Relaxed structures: MnFeNi2

A uniaxial stress strained MnFeNi2 along [100]. Positive strain is tensile. Indices refer to the conventional cell of the ordered crystal (Pmm2). On the tetragonal axes of the simpler crystal in which Mn and Fe aren't told apart, [100] is of the type <100>. The atoms and the rest of the lattice relaxed, so that the only stress is the imposed one.

MnFeNi2 (Pmm2), -1.2% uniaxial strain along [100], spin-polarized, relaxed in PBEsol (VASP):
{"group": "Pmm2", "cell": {"a": 2.414, "b": 7.154, "c": 7.33}, "sites": [["Fe", "1a", 0, 0, 0.0013], ["Fe", "1a", 0, 0, 0.333], ["Fe", "1b", 0, 0.5, 0.334], ["Mn", "1a", 0, 0, 0.6662], ["Mn", "1b", 0, 0.5, 0.6703], ["Mn", "1b", 0, 0.5, 0.9951], ["Ni", "2h", 0.5, 0.25, 0.8322], ["Ni", "2h", 0.5, 0.2517, 0.5015], ["Ni", "2h", 0.5, 0.2518, 0.1663]]}

MnFeNi2 (Pmm2), -3.6% uniaxial strain along [100], spin-polarized, relaxed in PBEsol (VASP) (doubtful):
{"group": "Pmm2", "cell": {"a": 2.355, "b": 7.261, "c": 7.306}, "sites": [["Fe", "1a", 0, 0, 0.0024], ["Fe", "1a", 0, 0, 0.3323], ["Fe", "1b", 0, 0.5, 0.3361], ["Mn", "1a", 0, 0, 0.6657], ["Mn", "1b", 0, 0.5, 0.6715], ["Mn", "1b", 0, 0.5, 0.9931], ["Ni", "2h", 0.5, 0.2487, 0.8312], ["Ni", "2h", 0.5, 0.2508, 0.5019], ["Ni", "2h", 0.5, 0.2538, 0.1664]]}

MnFeNi2 (Pmm2), -3.6% uniaxial strain along [100], other dimensions held, spin-polarized, relaxed in PBEsol (VASP) (doubtful):
{"group": "Pmm2", "cell": {"a": 2.355, "b": 7.112, "c": 7.335}, "sites": [["Fe", "1a", 0, 0, 0.0023], ["Fe", "1a", 0, 0, 0.3325], ["Fe", "1b", 0, 0.5, 0.3359], ["Mn", "1a", 0, 0, 0.6655], ["Mn", "1b", 0, 0.5, 0.6714], ["Mn", "1b", 0, 0.5, 0.9933], ["Ni", "2h", 0.5, 0.2484, 0.8311], ["Ni", "2h", 0.5, 0.2508, 0.502], ["Ni", "2h", 0.5, 0.2534, 0.1664]]}
